Computed properties of Cu6SnTeS8 (F-43m)

Cu6SnTeS8 was built from Cu6SnWS8 (F-43m) by replacing W by Te.

The geometry is from r2SCAN (VASP, 500 eV cutoff) under symmetry constraints. Values from PBEsol (VASP) and the machine-learned potential MACE-MPA-0 follow a separate relaxation.

Computing times, on virtual CPUs of a shared Intel Xeon server
Method | k-points | One run
r2SCAN (VASP) | 5×5×5 | not given
r2SCAN (GPAW) | 5×5×5 | 12 min on 8 CPUs
PBEsol (VASP) | 5×5×5 | not given
HSE06 (VASP) | 3×3×3 | not given
MACE-MPA-0 | n/a | under 1 s on 1 CPU
One run is the wall time to compute the 16-atom cell from scratch, at fixed geometry with those k-points, plus any analysis of its bands, orbitals and charges, which differs between methods.

The formation energy's elemental references include the S8 molecule. The density of states is a broadened average over interpolated bands, and can be 20% or more from the value at the Fermi level itself.

The crystal is cubic (F-43m). Its primitive cell in extended XYZ format, in Å:
16
Lattice="0 5.3686 5.3686 5.3686 0 5.3686 5.3686 5.3686 0" pbc="T T T"
S 4.085 4.085 4.085
S 4.085 6.652 6.652
S 6.652 6.652 4.085
S 6.652 4.085 6.652
S 9.247 9.247 9.247
S 9.247 6.859 6.859
S 6.859 6.859 9.247
S 6.859 9.247 6.859
Cu 2.687 5.369 5.369
Cu 5.369 8.051 5.369
Cu 8.051 5.369 5.369
Cu 5.369 2.687 5.369
Cu 5.369 5.369 8.051
Cu 5.369 5.369 2.687
Sn 2.684 2.684 2.684
Te 0 0 0

Property | r2SCAN | PBEsol | MACE-MPA-0
Formation energy (eV/atom) | −0.152 | −0.119 | −0.093
Volume per atom (Å³) | 19.34 | 18.70 | 20.49
Bulk modulus (GPa) | n/a | n/a | 35
Density of states within 0.4 eV of E_F (states/eV per atom) | 0.56 | 0.53 | n/a

It has no band gap in r2SCAN, and the states at the Fermi level are mainly Cu d and S p.

At 0 K, MACE-MPA-0 finds no imaginary vibration at the zone centre.